Relaxed structures: CdZnO2

The crystal structure of CdZnO2 was changed from P4/mmm to R-3m or P3m1. The composition was held, and the atoms and the lattice relaxed within each structure's symmetry.

CdZnO2 (P4/mmm), unstable to distortion according to a learned potential, relaxed in PBE (GPAW):
{"group": "P4/mmm", "cell": {"a": 3.241, "c": 4.567}, "sites": [["Cd", "1a", 0, 0, 0], ["O", "1b", 0, 0, 0.5], ["O", "1c", 0.5, 0.5, 0], ["Zn", "1d", 0.5, 0.5, 0.5]]}

CdZnO2 (R-3m), relaxed in PBE (GPAW):
{"group": "R-3m", "cell": {"a": 3.2, "c": 15.895}, "sites": [["Cd", "3a", 0, 0, 0], ["O", "6c", 0, 0, 0.2409], ["Zn", "3b", 0, 0, 0.5]]}
